Relaxed structures: Nb3Te

In Nb3Te, a fraction x of the Te atoms was replaced by Se. Every composition used one cell of 8 atoms with 2 of these sites, and the atoms and the lattice relaxed.

Nb3Te (Pm-3n), relaxed in PBEsol (our DFT code):
{"group": "Pm-3n", "cell": {"a": 5.226}, "sites": [["Nb", "6c", 0, 0.5, 0.25], ["Te", "2a", 0, 0, 0]]}

Nb3Te (Pm-3n), relaxed in HSE12s+SOC (our DFT code):
{"group": "Pm-3n", "cell": {"a": 5.232}, "sites": [["Nb", "6c", 0, 0.5, 0.25], ["Te", "2a", 0, 0, 0]]}

Nb6TeSe (Pm-3), relaxed in PBEsol (our DFT code):
{"group": "Pm-3", "cell": {"a": 5.162}, "sites": [["Nb", "6f", 0, 0.5, 0.2479], ["Se", "1a", 0, 0, 0], ["Te", "1b", 0.5, 0.5, 0.5]]}

Nb6TeSe (Pm-3), relaxed in LDA (Quantum ESPRESSO):
{"group": "Pm-3", "cell": {"a": 5.134}, "sites": [["Nb", "6f", 0, 0.5, 0.2473], ["Se", "1a", 0, 0, 0], ["Te", "1b", 0.5, 0.5, 0.5]]}

Nb6TeSe (Pm-3), relaxed in vdW-DF3-opt1 (Quantum ESPRESSO):
{"group": "Pm-3", "cell": {"a": 5.182}, "sites": [["Nb", "6f", 0, 0.5, 0.2478], ["Se", "1a", 0, 0, 0], ["Te", "1b", 0.5, 0.5, 0.5]]}

Nb6TeSe (Pm-3), relaxed in HSE12s+SOC (our DFT code):
{"group": "Pm-3", "cell": {"a": 5.172}, "sites": [["Nb", "6f", 0, 0.5, 0.2483], ["Se", "1a", 0, 0, 0], ["Te", "1b", 0.5, 0.5, 0.5]]}

Nb3Se (Pm-3n), relaxed in PBEsol (our DFT code):
{"group": "Pm-3n", "cell": {"a": 5.097}, "sites": [["Nb", "6c", 0, 0.5, 0.25], ["Se", "2a", 0, 0, 0]]}

Nb3Se (Pm-3n), relaxed in LDA (Quantum ESPRESSO):
{"group": "Pm-3n", "cell": {"a": 5.061}, "sites": [["Nb", "6c", 0, 0.5, 0.25], ["Se", "2a", 0, 0, 0]]}

Nb3Se (Pm-3n), relaxed in vdW-DF3-opt1 (Quantum ESPRESSO):
{"group": "Pm-3n", "cell": {"a": 5.115}, "sites": [["Nb", "6c", 0, 0.5, 0.25], ["Se", "2a", 0, 0, 0]]}

Nb3Se (Pm-3n), relaxed in HSE12s+SOC (our DFT code):
{"group": "Pm-3n", "cell": {"a": 5.1}, "sites": [["Nb", "6c", 0, 0.5, 0.25], ["Se", "2a", 0, 0, 0]]}
